Relaxed structures: ZrNiSi2

Films of ZrNiSi2 with (100) faces were cut to different thicknesses. Each has the bulk's composition, and bare surfaces. Indices refer to the conventional cell of the ordered crystal (Pmn21). The in-plane lattice was held at the bulk's, and all atoms relaxed.

The (100) surface of ZrNiSi2 (Pmn21), 9.7 Å film, relaxed in PBE (VASP):
20
Lattice="5.7192 0 0 0 5.2286 0 0 0 20.7412" pbc="T T F"
Si 3.57 3.137 6.355
Si 1.538 4.564 6.421
Ni 3.403 0.759 6.575
Zr 0.561 1.982 6.665
Si 2.071 0.659 8.447
Si 4.263 1.91 8.435
Zr 5.18 4.53 8.378
Ni 2.295 3.387 8.466
Ni 3.442 0.708 10.371
Zr 0.511 1.903 10.371
Si 3.676 3.34 10.371
Si 1.388 4.481 10.371
Si 2.071 0.659 12.294
Si 4.263 1.91 12.306
Ni 2.295 3.387 12.276
Zr 5.18 4.53 12.363
Zr 0.561 1.982 14.076
Ni 3.403 0.759 14.166
Si 1.538 4.564 14.32
Si 3.57 3.137 14.386
